Monoclinic CoZn5O6 from first principles

The starting structure is that of ZnO (P6_3mc), with 1/6 of the Zn replaced by Co in one ordered arrangement.

Method
PBE: plane-wave DFT (our DFT code), gave the structure
PBEsol+U: plane-wave DFT (VASP; U = 4.5 eV on Mn d, U = 5.3 eV on Fe d, U = 3.32 eV on Co d, U = 7 eV on Cu d, U = 7.5 eV on Zn d), at the PBE geometry
MACE-MPA-0: machine-learned potential, relaxed for itself

Computing times, on virtual CPUs of a shared Intel Xeon (Granite Rapids) server
Method | k-points | One run
PBE (our DFT code) | 10×10×4 | 1.7 min on 12 CPUs
PBEsol+U (VASP) | 10×10×4 | not given
r2SCAN (our DFT code) | 10×10×4 | 72 s on 12 CPUs
HSE06 (our DFT code) | 5×5×2 | 3.3 min on 8 CPUs
MACE-MPA-0 | n/a | under 1 s on 1 CPU
One run is the wall time to compute the 12-atom cell from scratch, at fixed geometry with those k-points, plus any analysis of its bands, orbitals and charges, which differs between methods.

Bulk CoZn5O6 was computed with parallel spins. At its relaxed geometry under PBE, one antiparallel start ends about 35 meV per magnetic atom lower, so the moment, gap and stability given are not the ground state's.

Properties
Property | PBE | PBEsol+U | MACE-MPA-0
Band gap (eV) | 0.00 | 0.68 | n/a
Formation energy (eV/atom) | −1.278 | n/a | n/a
Spin moment per atom (μB) | 0.25 | 0.25 | n/a
Volume per atom (Å³) | 12.28 | n/a | 12.38

It has no band gap in PBE.

Experiment
The measured band gap is 3.2 eV (Kaphle et al., 2020; on samples of about this composition whose sites are disordered), while PBE gives 0.00 eV.

Stability
At 0 K, MACE-MPA-0 finds no imaginary vibration in a supercell of 24 atoms.

Structure
Monoclinic, Cm (No. 8), with a = 12.010 Å, b = 3.272 Å, c = 7.762 Å, β = 104.9°
O 2a (0.4038, 0, 0.930), 2a (0.6834, 0, 0.985), 2a (0.0707, 0, 0.262), 2a (0.3480, 0, 0.316), 2a (0.7375, 0, 0.596), 2a (0.0151, 0, 0.651)
Co 2a (0.2787, 0, 0.056)
Zn 2a (0.5562, 0, 0.111), 2a (0.9445, 0, 0.388), 2a (0.2222, 0, 0.444), 2a (0.6116, 0, 0.722), 2a (0.8888, 0, 0.778)